Relaxed structures: Ba4CaTe5

In Ba4CaTe5, every Te atom was replaced by S or Se. Each began in the structure of Ba4CaTe5, and the atoms and the lattice relaxed within its symmetry.

Ba4CaTe5 (I4/mmm), relaxed in r2SCAN:
{"group": "I4/mmm", "cell": {"a": 4.927, "c": 34.596}, "sites": [["Ba", "4e", 0, 0, 0.1981], ["Ba", "4e", 0, 0, 0.4025], ["Ca", "2a", 0, 0, 0], ["Te", "2b", 0, 0, 0.5], ["Te", "4e", 0, 0, 0.0943], ["Te", "4e", 0, 0, 0.3003]]}

Ba4CaS5 (I4/mmm), relaxed in PBEsol:
{"group": "I4/mmm", "cell": {"a": 4.411, "c": 30.951}, "sites": [["Ba", "4e", 0, 0, 0.1981], ["Ba", "4e", 0, 0, 0.4035], ["Ca", "2a", 0, 0, 0], ["S", "2b", 0, 0, 0.5], ["S", "4e", 0, 0, 0.093], ["S", "4e", 0, 0, 0.3002]]}

Ba4CaSe5 (I4/mmm), relaxed in PBEsol:
{"group": "I4/mmm", "cell": {"a": 4.566, "c": 32.047}, "sites": [["Ba", "4e", 0, 0, 0.1981], ["Ba", "4e", 0, 0, 0.403], ["Ca", "2a", 0, 0, 0], ["Se", "2b", 0, 0, 0.5], ["Se", "4e", 0, 0, 0.0938], ["Se", "4e", 0, 0, 0.3002]]}

Ba4CaSe5 (I4/mmm), held on the lattice of Ba4CaTe5, relaxed in r2SCAN:
{"group": "I4/mmm", "cell": {"a": 4.926, "c": 34.596}, "sites": [["Ba", "4e", 0, 0, 0.1992], ["Ba", "4e", 0, 0, 0.4064], ["Ca", "2a", 0, 0, 0], ["Se", "2b", 0, 0, 0.5], ["Se", "4e", 0, 0, 0.091], ["Se", "4e", 0, 0, 0.3003]]}

Ba4CaSe5 (I4/mmm), held on the lattice of Ba4CaTe5, relaxed in PBEsol:
{"group": "I4/mmm", "cell": {"a": 4.845, "c": 34.026}, "sites": [["Ba", "4e", 0, 0, 0.1991], ["Ba", "4e", 0, 0, 0.4059], ["Ca", "2a", 0, 0, 0], ["Se", "2b", 0, 0, 0.5], ["Se", "4e", 0, 0, 0.0916], ["Se", "4e", 0, 0, 0.3003]]}
